Relaxed structures: ZrMo2O8

In ZrMo2O8, every O atom was replaced by S or Se. Each began in the structure of ZrMo2O8, and the atoms and the lattice relaxed within its symmetry.

ZrMo2O8 (P-3m1), relaxed in LDA (Quantum ESPRESSO):
{"group": "P-3m1", "cell": {"a": 5.861, "c": 5.588}, "sites": [["Mo", "2d", "1/3", "2/3", 0.3091], ["O", "2d", "1/3", "2/3", 0.6135], ["O", "6i", 0.167, 0.334, 0.2084], ["Zr", "1a", 0, 0, 0]]}

ZrMo2O8 (P-3m1), relaxed in HSE06+D3(BJ) (VASP):
{"group": "P-3m1", "cell": {"a": 5.88, "c": 5.669}, "sites": [["Mo", "2d", "1/3", "2/3", 0.3039], ["O", "2d", "1/3", "2/3", 0.6015], ["O", "6i", 0.1681, 0.3362, 0.2049], ["Zr", "1a", 0, 0, 0]]}

ZrMo2O8 (P-3m1), relaxed in optB88-vdW (SIESTA) (doubtful: it relaxed to a cell whose proportions differ from the given one's by over 8%):
{"group": "P-3m1", "cell": {"a": 6.029, "c": 5.182}, "sites": [["Mo", "2d", "1/3", "2/3", 0.3245], ["O", "2d", "1/3", "2/3", 0.6582], ["O", "6i", 0.1673, 0.3347, 0.2231], ["Zr", "1a", 0, 0, 0]]}

ZrMo2S8 (P-3m1), unstable to distortion according to a learned potential, relaxed in rev-vdW-DF2 (VASP):
{"group": "P-3m1", "cell": {"a": 7.238, "c": 6.056}, "sites": [["Mo", "2d", "1/3", "2/3", 0.3424], ["S", "2d", "1/3", "2/3", 0.6925], ["S", "6i", 0.1624, 0.3247, 0.2482], ["Zr", "1a", 0, 0, 0]]}

ZrMo2S8 (P-3m1), unstable to distortion according to a learned potential, relaxed in LDA (Quantum ESPRESSO):
{"group": "P-3m1", "cell": {"a": 7.142, "c": 5.802}, "sites": [["Mo", "2d", "1/3", "2/3", 0.3501], ["S", "2d", "1/3", "2/3", 0.7126], ["S", "6i", 0.1615, 0.3229, 0.2565], ["Zr", "1a", 0, 0, 0]]}

ZrMo2S8 (P-3m1), unstable to distortion according to a learned potential, relaxed in HSE06+D3(BJ) (VASP):
{"group": "P-3m1", "cell": {"a": 7.152, "c": 5.892}, "sites": [["Mo", "2d", "1/3", "2/3", 0.3468], ["S", "2d", "1/3", "2/3", 0.7001], ["S", "6i", 0.1624, 0.3248, 0.2526], ["Zr", "1a", 0, 0, 0]]}

ZrMo2Se8 (P-3m1), unstable to distortion according to a learned potential, relaxed in rev-vdW-DF2 (VASP):
{"group": "P-3m1", "cell": {"a": 7.607, "c": 6.217}, "sites": [["Mo", "2d", "1/3", "2/3", 0.3479], ["Se", "2d", "1/3", "2/3", 0.7115], ["Se", "6i", 0.1606, 0.3211, 0.2567], ["Zr", "1a", 0, 0, 0]]}

ZrMo2Se8 (P-3m1), unstable to distortion according to a learned potential, relaxed in LDA (Quantum ESPRESSO):
{"group": "P-3m1", "cell": {"a": 7.52, "c": 5.842}, "sites": [["Mo", "2d", "1/3", "2/3", 0.3547], ["Se", "2d", "1/3", "2/3", 0.7378], ["Se", "6i", 0.1596, 0.3192, 0.2685], ["Zr", "1a", 0, 0, 0]]}

ZrMo2Se8 (P-3m1), unstable to distortion according to a learned potential, relaxed in HSE06+D3(BJ) (VASP):
{"group": "P-3m1", "cell": {"a": 7.49, "c": 6.011}, "sites": [["Mo", "2d", "1/3", "2/3", 0.3534], ["Se", "2d", "1/3", "2/3", 0.7221], ["Se", "6i", 0.1605, 0.3209, 0.2622], ["Zr", "1a", 0, 0, 0]]}

ZrMo2Se8 (P-3m1), unstable to distortion according to a learned potential, relaxed in optB88-vdW (SIESTA):
{"group": "P-3m1", "cell": {"a": 7.666, "c": 6.306}, "sites": [["Mo", "2d", "1/3", "2/3", 0.3458], ["Se", "2d", "1/3", "2/3", 0.7073], ["Se", "6i", 0.1611, 0.3222, 0.2522], ["Zr", "1a", 0, 0, 0]]}
